Relaxed structures: PbTiO3

In PbTiO3, one Ti atom in 8 was replaced by Te or Au. All runs used one cell of 40 atoms, in which the atoms and the lattice relaxed.

Te substituting for Ti in PbTiO3 (P4mm), 1 in 8, relaxed in HSE06:
{"group": "I4mm", "cell": {"a": 10.919, "c": 9.413}, "sites": [["O", "2a", 0, 0, 0.0874], ["O", "2a", 0, 0, 0.5789], ["O", "4b", 0, 0.5, 0.074], ["O", "8c", 0.124, 0.124, 0.3224], ["O", "8c", 0.1357, 0.1357, 0.8076], ["O", "8c", 0.2443, 0.2443, 0.0744], ["O", "16e", 0.1221, 0.3744, 0.3124], ["Pb", "8d", 0, 0.2511, 0.4786], ["Pb", "8d", 0, 0.2581, 0.9746], ["Te", "2a", 0, 0, 0.7752], ["Ti", "2a", 0, 0, 0.2664], ["Ti", "4b", 0, 0.5, 0.257], ["Ti", "8c", 0.245, 0.245, 0.2564]]}

Te substituting for Ti in PbTiO3 (P4mm), 1 in 8, relaxed in PBEsol:
{"group": "I4mm", "cell": {"a": 10.97, "c": 8.908}, "sites": [["O", "2a", 0, 0, 0.3237], ["O", "2a", 0, 0, 0.8081], ["O", "4b", 0, 0.5, 0.314], ["O", "8c", 0.1241, 0.1241, 0.5664], ["O", "8c", 0.1349, 0.1349, 0.0642], ["O", "8c", 0.2484, 0.2484, 0.3147], ["O", "16e", 0.1226, 0.3745, 0.5606], ["Pb", "8d", 0, 0.2513, 0.7367], ["Pb", "8d", 0, 0.2575, 0.2373], ["Te", "2a", 0, 0, 0.0219], ["Ti", "2a", 0, 0, 0.5176], ["Ti", "4b", 0, 0.5, 0.0109], ["Ti", "8c", 0.2458, 0.2458, 0.5105]]}

Te substituting for Ti in PbTiO3 (P4mm), 1 in 8, relaxed in r2SCAN:
{"group": "I4mm", "cell": {"a": 10.982, "c": 9.128}, "sites": [["O", "2a", 0, 0, 0.0818], ["O", "2a", 0, 0, 0.5679], ["O", "4b", 0, 0.5, 0.0679], ["O", "8c", 0.1242, 0.1242, 0.3213], ["O", "8c", 0.1351, 0.1351, 0.8084], ["O", "8c", 0.2452, 0.2452, 0.0682], ["O", "16e", 0.1223, 0.3744, 0.3116], ["Pb", "8d", 0, 0.2515, 0.4841], ["Pb", "8d", 0, 0.2575, 0.9812], ["Te", "2a", 0, 0, 0.7727], ["Ti", "2a", 0, 0, 0.2691], ["Ti", "4b", 0, 0.5, 0.2591], ["Ti", "8c", 0.2452, 0.2452, 0.2584]]}

Te substituting for Ti in PbTiO3 (P4mm), 1 in 8, relaxed in r2SCAN+rVV10 (doubtful: it relaxed to a cell whose proportions differ from the given one's by over 8%):
{"group": "I4mm", "cell": {"a": 11.017, "c": 8.773}, "sites": [["O", "2a", 0, 0, 0.4426], ["O", "2a", 0, 0, 0.9221], ["O", "4b", 0, 0.5, 0.4384], ["O", "8c", 0.1245, 0.1245, 0.6803], ["O", "8c", 0.1344, 0.1344, 0.1926], ["O", "8c", 0.2459, 0.2459, 0.938], ["O", "16e", 0.1225, 0.3745, 0.6898], ["Pb", "8d", 0, 0.2522, 0.5099], ["Pb", "8d", 0, 0.2566, 0.0116], ["Te", "2a", 0, 0, 0.2283], ["Ti", "2a", 0, 0, 0.7259], ["Ti", "4b", 0, 0.5, 0.238], ["Ti", "8c", 0.2457, 0.2457, 0.7388]]}

Au substituting for Ti in PbTiO3 (P4mm), 1 in 8, spin-polarized, relaxed in HSE06:
{"group": "I4mm", "cell": {"a": 10.794, "c": 9.481}, "sites": [["Au", "2a", 0, 0, 0.788], ["O", "2a", 0, 0, 0.0806], ["O", "2a", 0, 0, 0.5389], ["O", "4b", 0, 0.5, 0.0773], ["O", "8c", 0.1254, 0.1254, 0.3132], ["O", "8c", 0.1283, 0.1283, 0.8145], ["O", "8c", 0.2495, 0.2495, 0.0759], ["O", "16e", 0.1247, 0.3747, 0.3138], ["Pb", "8d", 0, 0.2441, 0.4802], ["Pb", "8d", 0, 0.2573, 0.9787], ["Ti", "2a", 0, 0, 0.2592], ["Ti", "4b", 0, 0.5, 0.2584], ["Ti", "8c", 0.2486, 0.2486, 0.2566]]}

Au substituting for Ti in PbTiO3 (P4mm), 1 in 8, spin-polarized, relaxed in PBEsol (doubtful):
{"group": "I4mm", "cell": {"a": 10.983, "c": 8.44}, "sites": [["Au", "2a", 0, 0, 0.0393], ["O", "2a", 0, 0, 0.3148], ["O", "2a", 0, 0, 0.7761], ["O", "4b", 0, 0.5, 0.3085], ["O", "8c", 0.1264, 0.1264, 0.5537], ["O", "8c", 0.1275, 0.1275, 0.0604], ["O", "8c", 0.2492, 0.2492, 0.8061], ["O", "16e", 0.1245, 0.3747, 0.5596], ["Pb", "8d", 0, 0.2449, 0.7489], ["Pb", "8d", 0, 0.2558, 0.2498], ["Ti", "2a", 0, 0, 0.5265], ["Ti", "4b", 0, 0.5, 0.0181], ["Ti", "8c", 0.2487, 0.2487, 0.5156]]}

Au substituting for Ti in PbTiO3 (P4mm), 1 in 8, spin-polarized, relaxed in r2SCAN:
{"group": "I4mm", "cell": {"a": 10.885, "c": 9.077}, "sites": [["Au", "2a", 0, 0, 0.7861], ["O", "2a", 0, 0, 0.0726], ["O", "2a", 0, 0, 0.5378], ["O", "4b", 0, 0.5, 0.0695], ["O", "8c", 0.1254, 0.1254, 0.3108], ["O", "8c", 0.1283, 0.1283, 0.8133], ["O", "8c", 0.2499, 0.2499, 0.0675], ["O", "16e", 0.1247, 0.3746, 0.3128], ["Pb", "8d", 0, 0.243, 0.4885], ["Pb", "8d", 0, 0.2571, 0.9864], ["Ti", "2a", 0, 0, 0.2623], ["Ti", "4b", 0, 0.5, 0.2614], ["Ti", "8c", 0.2484, 0.2484, 0.259]]}

Au substituting for Ti in PbTiO3 (P4mm), 1 in 8, spin-polarized, relaxed in r2SCAN+rVV10 (doubtful: it relaxed to a cell whose proportions differ from the given one's by over 8%):
{"group": "I4mm", "cell": {"a": 10.946, "c": 8.624}, "sites": [["Au", "2a", 0, 0, 0.2127], ["O", "2a", 0, 0, 0.4674], ["O", "2a", 0, 0, 0.9332], ["O", "4b", 0, 0.5, 0.4385], ["O", "8c", 0.1259, 0.1259, 0.6927], ["O", "8c", 0.1278, 0.1278, 0.1894], ["O", "8c", 0.2498, 0.2498, 0.4407], ["O", "16e", 0.1247, 0.3747, 0.6892], ["Pb", "8d", 0, 0.2436, 0.5032], ["Pb", "8d", 0, 0.2564, 0.0048], ["Ti", "2a", 0, 0, 0.731], ["Ti", "4b", 0, 0.5, 0.2344], ["Ti", "8c", 0.2484, 0.2484, 0.7369]]}
